Relaxed structures: Mn2PBr

Hydrostatic pressure was applied to Mn2PBr. The atoms and the lattice relaxed at each pressure.

Mn2PBr (R3m), spin-polarized, not the ground state, unstable to distortion according to a learned potential, relaxed in PBE (GPAW):
{"group": "R3m", "cell": {"a": 4.042, "c": 21.695}, "sites": [["Br", "3a", 0, 0, 0.627], ["Mn", "3a", 0, 0, 0.0197], ["Mn", "3a", 0, 0, 0.4746], ["P", "3a", 0, 0, 0.1287]]}

Mn2PBr (R3m), at 2 GPa, spin-polarized, not the ground state, relaxed in PBE (GPAW):
{"group": "R3m", "cell": {"a": 3.49, "c": 22.771}, "sites": [["Br", "3a", 0, 0, 0.6121], ["Mn", "3a", 0, 0, 0.0197], ["Mn", "3a", 0, 0, 0.4983], ["P", "3a", 0, 0, 0.1199]]}
